Relaxed structures: Ni6BSi2

A uniaxial stress strained Ni6BSi2 along [0001]. Positive strain is tensile. The atoms and the rest of the lattice relaxed, so that the only stress is the imposed one.

Ni6BSi2 (P-62m), -1.6% uniaxial strain along [0001], relaxed in PBEsol (VASP):
{"group": "P-62m", "cell": {"a": 6.116, "c": 2.76}, "sites": [["B", "1b", 0, 0, 0.5], ["Ni", "3f", 0, 0.2462, 0], ["Ni", "3g", 0, 0.6116, 0.5], ["Si", "2c", "1/3", "2/3", 0]]}

Ni6BSi2 (P-62m), -0.8% uniaxial strain along [0001], relaxed in PBEsol (VASP):
{"group": "P-62m", "cell": {"a": 6.097, "c": 2.782}, "sites": [["B", "1b", 0, 0, 0.5], ["Ni", "3f", 0, 0.2459, 0], ["Ni", "3g", 0, 0.6115, 0.5], ["Si", "2c", "1/3", "2/3", 0]]}

Ni6BSi2 (P-62m), +0.8% uniaxial strain along [0001], relaxed in PBEsol (VASP):
{"group": "P-62m", "cell": {"a": 6.059, "c": 2.827}, "sites": [["B", "1b", 0, 0, 0.5], ["Ni", "3f", 0, 0.2453, 0], ["Ni", "3g", 0, 0.6115, 0.5], ["Si", "2c", "1/3", "2/3", 0]]}

Ni6BSi2 (P-62m), +1.6% uniaxial strain along [0001], relaxed in PBEsol (VASP):
{"group": "P-62m", "cell": {"a": 6.04, "c": 2.849}, "sites": [["B", "1b", 0, 0, 0.5], ["Ni", "3f", 0, 0.245, 0], ["Ni", "3g", 0, 0.6114, 0.5], ["Si", "2c", "1/3", "2/3", 0]]}

Ni6BSi2 (P-62m), +1.6% uniaxial strain along [0001], other dimensions held, relaxed in PBEsol (VASP):
{"group": "P-62m", "cell": {"a": 6.078, "c": 2.849}, "sites": [["B", "1b", 0, 0, 0.5], ["Ni", "3f", 0, 0.2448, 0], ["Ni", "3g", 0, 0.6114, 0.5], ["Si", "2c", "1/3", "2/3", 0]]}
